Mg3La3PdAu2 (P-62m)

The starting structure is a calculated one from the Open Quantum Materials Database.

How was it computed?
Our DFT code relaxed the cell in r2SCAN, with our DFT code's soft PAW datasets, plane waves to 500 eV, Gaussian smearing of 0.1 eV. That geometry also served for the hybrid HSE06 (our DFT code). A copy was also relaxed with PBEsol (our DFT code) and the machine-learned potential MACE-MPA-0.

Computing times, on virtual CPUs of a shared AMD EPYC server
Method | k-points | One run
r2SCAN (our DFT code) | 5×5×8 | 84 s on 1 CPU
r2SCAN (VASP) | 5×5×8 | not given
PBEsol (our DFT code) | 5×5×8 | 57 s on 1 CPU
r2SCAN+SOC (our DFT code) | 5×5×8 | 2.1 min on 2 CPUs
mTASK (VASP) | 5×5×8 | not given
HSE06 (our DFT code) | 5×5×8 | 2.8 min on 8 CPUs
HISS (our DFT code) | 5×5×8 | 2.8 min on 8 CPUs
MACE-MPA-0 | n/a | under 1 s on 1 CPU
One run is the wall time to compute the 9-atom cell from scratch, at fixed geometry with those k-points, plus any analysis of its bands, orbitals and charges, which differs between methods.

HSE06 tends to make a metal's bands too wide and its moments too large, so a GGA is often nearer to measurement. The density of states is a broadened average over interpolated bands, and can be 20% or more from the value at the Fermi level itself.

Where are the atoms?
Hexagonal, P-62m (No. 189), with a = 7.854 Å, c = 4.218 Å
Mg 3g (0, 0.2300, 1/2)
Pd 1a (0, 0, 0)
La 3f (0, 0.5855, 0)
Au 2d (1/3, 2/3, 1/2)

What does the calculation predict?
Property | r2SCAN | HSE06 | PBEsol | MACE-MPA-0
Formation energy (eV/atom) | −0.687 | n/a | −0.630 | −0.668
Volume per atom (Å³) | 25.03 | n/a | 24.11 | 25.32
Bulk modulus (GPa) | n/a | n/a | 65 | 59
Density of states at E_F (states/eV per atom) | 0.84 | 0.74 | 0.87 | n/a
Shear modulus (GPa) | n/a | n/a | 19 | 21
Debye temperature from elasticity (K) | n/a | n/a | 186 | 195
Highest phonon at Γ (cm⁻¹) | n/a | n/a | 253 | 224

It has no band gap in r2SCAN. It has none in HSE06 or HISS either.

What is known of its stability?
At 0 K, PBEsol finds no imaginary vibration at the zone centre.